Relaxed structures: Hg5S3Se2

Films of Hg5S3Se2 with (11-20) faces were cut to different thicknesses. Each has the bulk's composition, and bare surfaces. Indices refer to the conventional cell of the ordered crystal (R3m). The in-plane lattice was held at the bulk's, and all atoms relaxed.

The (11-20) surface of Hg5S3Se2 (R3m), 4.2 Å film, relaxed in PBEsol (Quantum ESPRESSO):
20
Lattice="17.4752 -0.0001 0 -1.0236 7.2538 0 0 0 15.1169" pbc="T T F"
Se 12.542 2.848 6.22
Se 15.729 5.595 6.203
S 9.351 0.411 6.409
S 5.67 2.101 6.374
S 1.998 3.847 6.366
Hg 13.399 5.117 7.214
Hg 7.05 0.223 7.279
Hg 3.361 1.952 7.254
Hg 10.205 2.656 7.276
Hg -0.308 3.661 7.253
Hg 6.539 3.85 7.838
Hg 9.693 6.283 7.841
Hg 0.204 0.034 7.864
Hg 13.911 1.49 7.903
Hg 2.85 5.579 7.863
S 8.839 4.038 8.708
S 5.159 5.728 8.742
S 2.51 0.22 8.751
Se 16.241 1.968 8.914
Se 12.03 6.475 8.897

The (11-20) surface of Hg5S3Se2 (R3m), 6.4 Å film, relaxed in PBEsol (Quantum ESPRESSO):
30
Lattice="17.4752 -0.0001 0 -1.0236 7.2538 0 0 0 17.2339" pbc="T T F"
Se 12.713 2.702 6.237
Se 15.681 6.083 6.271
S 5.684 2.214 6.419
S 2.177 4.116 6.41
S 8.422 7.145 6.447
Hg 7.089 0.32 6.916
Hg -0.216 4.14 6.859
Hg 13.382 5.08 6.909
Hg 3.279 2.002 7.035
Hg 10.322 2.167 6.95
S 2.447 0.258 8.617
Hg 13.642 1.912 8.617
Se 16.283 2.382 8.617
Hg 6.353 3.376 8.617
S 8.976 3.557 8.617
Hg 2.824 5.305 8.617
S 5.315 5.743 8.617
Hg 9.256 6.114 8.617
Se 11.984 6.518 8.617
Hg 16.228 7.145 8.617
Hg 3.279 2.002 10.199
Hg 7.089 0.32 10.318
Hg 10.322 2.167 10.284
Hg 13.382 5.08 10.325
Hg -0.216 4.14 10.375
S 5.684 2.214 10.814
S 2.177 4.116 10.824
S 8.422 7.145 10.787
Se 12.713 2.702 10.997
Se 15.681 6.083 10.963

The (11-20) surface of Hg5S3Se2 (R3m), 8.5 Å film, relaxed in PBEsol (Quantum ESPRESSO):
40
Lattice="17.4752 -0.0001 0 -1.0236 7.2538 0 0 0 19.3508" pbc="T T F"
Se 12.544 2.854 6.154
Se 15.748 5.777 6.173
S 9.377 0.252 6.446
S 5.691 2.119 6.43
S 2.11 3.935 6.394
Hg -0.25 3.842 7.109
Hg 13.42 5.113 7.095
Hg 10.231 2.499 7.221
Hg 7.044 0.229 7.269
Hg 3.364 1.978 7.29
Hg 13.753 1.709 8.137
Hg -0.931 7.227 8.143
Hg 6.497 3.609 8.232
Hg 2.8 5.446 8.225
Hg 9.528 6.232 8.169
S 2.52 0.272 8.836
Se 16.259 2.164 8.809
S 8.94 3.845 8.814
S 5.232 5.728 8.828
Se 12.073 6.497 8.816
S 9.452 0.219 10.537
S 5.744 2.101 10.523
Se 12.585 2.87 10.535
S 2.008 3.899 10.515
Se 15.747 5.791 10.542
Hg 3.312 1.82 11.126
Hg 5.985 7.236 11.119
Hg 10.04 2.605 11.181
Hg -0.42 3.601 11.208
Hg 13.241 5.336 11.214
Hg 6.532 3.856 12.081
Hg 2.852 5.605 12.061
Hg 9.719 6.126 12.129
Hg 0.262 0.216 12.242
Hg 13.931 1.486 12.255
S 8.865 3.879 12.905
S 5.179 5.746 12.921
S 2.622 0.308 12.956
Se 16.26 2.15 13.178
Se 12.032 6.481 13.196
